Relaxed structures: SrTi2HfO6

In SrTi2HfO6, every Sr atom was replaced by Ba or Pb. Each began in the structure of SrTi2HfO6, and the atoms and the lattice relaxed within its symmetry.

SrTi2HfO6 (R32), spin-polarized, unstable to distortion according to a learned potential, relaxed in PBE (VASP):
{"group": "R32", "cell": {"a": 5.593, "c": 13.233}, "sites": [["Hf", "3b", 0, 0, 0.5], ["O", "9d", 0, 0.4307, 0], ["O", "9e", 0, 0.6368, 0.5], ["Sr", "3a", 0, 0, 0], ["Ti", "6c", 0, 0, 0.2571]]}
